Orthorhombic Ba4MgZr5O15 from first principles

This crystal was modelled from Ba4CaZr5O15 (Cmmm) by replacing Ca by Mg.

Method
Structure relaxed by PBE in a DFT program. Also run on that structure: the hybrid r2SCAN0. Relaxed separately: the machine-learned potential MACE-MPA-0.

Computing times, on virtual CPUs of a shared Intel Xeon (Granite Rapids) server
Method | k-points | One run
PBE | 6×4×4 | 61 s on 1 CPU
r2SCAN | 6×4×4 | 85 s on 2 CPUs
r2SCAN0 | 3×2×2 | 4.1 min on 6 CPUs
MACE-MPA-0 | n/a | under 1 s on 1 CPU
One run is the wall time to compute the 25-atom cell from scratch, at fixed geometry with those k-points, plus any analysis of its bands, orbitals and charges, which differs between methods.

A machine-learned potential finds that this structure, once disturbed, distorts and gains at least 58 meV per atom. The r2SCAN0 k-mesh misses a band edge, which was reached by a step of 0.15 eV along the PBE bands.

Properties
Property | Method and value
Band gap (eV) | PBE gives 2.79, r2SCAN0 gives 5.48
Formation energy (eV/atom) | PBE gives −3.124, MACE-MPA-0 gives −3.219
Volume per atom (Å³) | PBE gives 14.83, MACE-MPA-0 gives 15.13
Harmonic-mean electron mass (m_e) | PBE gives 0.826

In PBE the gap is indirect.

Stability
At 0 K, PBE finds it unstable, with imaginary vibration at the zone centre (down to 212i cm⁻¹).

Structure
data_Ba4MgZr5O15
_symmetry_space_group_name_H-M 'Cmmm'
_symmetry_Int_Tables_number 65
_cell_length_a 5.984
_cell_length_b 29.431
_cell_length_c 4.21
_cell_angle_alpha 90
_cell_angle_beta 90
_cell_angle_gamma 90
loop_
_atom_site_label
_atom_site_fract_x
_atom_site_fract_y
_atom_site_fract_z
O1 0.2549 0.1487 0
O2 0.2455 0.0492 0
O3 0.25 0.25 0
O4 0 0.1997 0.5
O5 0 0.4146 0.5
O6 0 0 0.5
Mg1 0 0.5 0.5
Zr1 0 0.1985 0
Zr2 0 0.4043 0
Zr3 0 0 0
Ba1 0 0.0965 0.5
Ba2 0 0.2992 0.5